Relaxed structures: In3Al3PAs5

In In3Al3PAs5, one Al atom in 9 (site 2 of 3) was replaced by Fe, Zn or Ge. All runs used one cell of 36 atoms, in which the atoms and the lattice relaxed.

Fe substituting for Al (site 2 of 3) in In3Al3PAs5 (P3m1), 1 in 9, spin-polarized, relaxed in PBE (VASP):
{"group": "P31m", "cell": {"a": 7.215, "c": 20.598}, "sites": [["Al", "1a", 0, 0, 0.1647], ["Al", "1a", 0, 0, 0.838], ["Al", "2b", "1/3", "2/3", 0.1645], ["Al", "2b", "1/3", "2/3", 0.4994], ["Al", "2b", "1/3", "2/3", 0.8374], ["As", "1a", 0, 0, 0.2848], ["As", "1a", 0, 0, 0.6144], ["As", "2b", "1/3", "2/3", 0.2847], ["As", "2b", "1/3", "2/3", 0.6203], ["As", "3c", 0, 0.6666, 0.127], ["As", "3c", 0, 0.6674, 0.7998], ["As", "3c", 0, 0.6707, 0.4646], ["Fe", "1a", 0, 0, 0.4978], ["In", "3c", 0, 0.6663, 0.3351], ["In", "3c", 0, 0.6664, 0.997], ["In", "3c", 0, 0.6702, 0.67], ["P", "1a", 0, 0, 0.9536], ["P", "2b", "1/3", "2/3", 0.9531]]}

Zn substituting for Al (site 2 of 3) in In3Al3PAs5 (P3m1), 1 in 9, relaxed in PBE (VASP):
{"group": "P31m", "cell": {"a": 7.199, "c": 20.714}, "sites": [["Al", "1a", 0, 0, 0.1647], ["Al", "1a", 0, 0, 0.8377], ["Al", "2b", "1/3", "2/3", 0.1633], ["Al", "2b", "1/3", "2/3", 0.4983], ["Al", "2b", "1/3", "2/3", 0.8382], ["As", "1a", 0, 0, 0.2846], ["As", "1a", 0, 0, 0.6185], ["As", "2b", "1/3", "2/3", 0.2828], ["As", "2b", "1/3", "2/3", 0.6197], ["As", "3c", 0, 0.6651, 0.464], ["As", "3c", 0, 0.666, 0.8003], ["As", "3c", 0, 0.6674, 0.1262], ["In", "3c", 0, 0.6642, 0.3366], ["In", "3c", 0, 0.6672, 0.9968], ["In", "3c", 0, 0.67, 0.6712], ["P", "1a", 0, 0, 0.9529], ["P", "2b", "1/3", "2/3", 0.9534], ["Zn", "1a", 0, 0, 0.4978]]}

Ge substituting for Al (site 2 of 3) in In3Al3PAs5 (P3m1), 1 in 9, relaxed in PBE (VASP):
{"group": "P31m", "cell": {"a": 7.259, "c": 20.632}, "sites": [["Al", "1a", 0, 0, 0.1639], ["Al", "1a", 0, 0, 0.8378], ["Al", "2b", "1/3", "2/3", 0.1634], ["Al", "2b", "1/3", "2/3", 0.5019], ["Al", "2b", "1/3", "2/3", 0.8378], ["As", "1a", 0, 0, 0.2847], ["As", "1a", 0, 0, 0.6219], ["As", "2b", "1/3", "2/3", 0.2839], ["As", "2b", "1/3", "2/3", 0.6215], ["As", "3c", 0, 0.6576, 0.4628], ["As", "3c", 0, 0.6668, 0.8003], ["As", "3c", 0, 0.6668, 0.1267], ["Ge", "1a", 0, 0, 0.4992], ["In", "3c", 0, 0.6651, 0.6706], ["In", "3c", 0, 0.6659, 0.3324], ["In", "3c", 0, 0.6668, 0.9965], ["P", "1a", 0, 0, 0.9534], ["P", "2b", "1/3", "2/3", 0.9535]]}
